Relaxed structures: AlN

In AlN, every N atom was replaced by P or As. Each began in the structure of AlN, and the atoms and the lattice relaxed within its symmetry.

AlN (P42/mnm), relaxed in SCAN+rVV10 (VASP):
{"group": "P4_2/mnm", "cell": {"a": 5.271, "c": 3.093}, "sites": [["Al", "4f", 0.1773, 0.1773, 0], ["N", "4g", 0.1844, 0.8156, 0]]}

AlP (P42/mnm), relaxed in SCAN+rVV10 (VASP):
{"group": "P4_2/mnm", "cell": {"a": 6.618, "c": 3.888}, "sites": [["Al", "4f", 0.1721, 0.1721, 0], ["P", "4g", 0.1875, 0.8125, 0]]}

AlAs (P42/mnm), relaxed in SCAN+rVV10 (VASP):
{"group": "P4_2/mnm", "cell": {"a": 6.87, "c": 4.028}, "sites": [["Al", "4f", 0.1719, 0.1719, 0], ["As", "4g", 0.1871, 0.8129, 0]]}
